Relaxed structures: SnGeS2

Films of SnGeS2 with (010) faces were cut to different thicknesses. Each has the bulk's composition, and bare surfaces. Indices refer to the conventional cell of the ordered crystal (Cm). On the hexagonal axes of the simpler crystal in which Ge and Sn aren't told apart, (010) is of the type {11-20}. The in-plane lattice was held at the bulk's, and all atoms relaxed.

SnGeS2 (Cm), relaxed in PBE (GPAW):
{"group": "Cm", "cell": {"a": 7.182, "b": 3.955, "c": 6.873, "beta": 108.59}, "sites": [["Ge", "2a", 0.0164, 0, 0.0014], ["S", "2a", 0.205, 0.5, 0.2216], ["S", "2a", 0.216, 0, 0.7545], ["Sn", "2a", 0.4996, 0, 0.5015]]}

The (010) surface of SnGeS2 (Cm), 4.0 Å film, relaxed in PBE (GPAW):
8
Lattice="6.8718 0.0038 0 -2.2933 6.8075 0 0 0 14.9794" pbc="T T F"
Sn 3.554 0.074 6.397
Ge -0.997 3.323 6.577
S 3.355 5.364 6.898
S 0.955 1.885 6.996
S -0.191 5.289 7.983
S 4.502 1.96 8.081
Ge -2.143 6.727 8.402
Sn 2.407 3.478 8.583

The (010) surface of SnGeS2 (Cm), 5.9 Å film, relaxed in PBE (GPAW):
12
Lattice="6.8718 0.0038 0 -2.2933 6.8075 0 0 0 16.9589" pbc="T T F"
Sn 1.296 6.773 6.537
S 0.918 2.073 6.573
Ge -0.909 3.286 6.699
S 3.371 5.467 6.657
Ge 6.712 0.005 8.479
S 4.594 1.683 8.479
Sn 2.297 3.532 8.479
S -0.068 5.138 8.479
Ge -0.909 3.286 10.26
S 3.371 5.467 10.302
S 0.918 2.073 10.386
Sn 1.296 6.773 10.422

The (010) surface of SnGeS2 (Cm), 7.9 Å film, relaxed in PBE (GPAW):
16
Lattice="6.8718 0.0038 0 -2.2933 6.8075 0 0 0 18.9383" pbc="T T F"
Sn 3.573 0.058 6.257
Ge -0.981 3.311 6.443
S 0.95 1.88 6.731
S 3.377 5.371 6.696
S -0.177 5.279 7.869
S 4.524 1.936 7.983
Ge -2.183 6.773 8.198
Sn 2.358 3.491 8.38
Sn 3.504 0.087 10.558
Ge -1.036 3.369 10.74
S 3.378 5.339 10.955
S 0.969 1.876 11.069
S 4.524 1.967 12.242
S -0.196 5.284 12.207
Ge -2.127 6.715 12.496
Sn 2.427 3.462 12.682
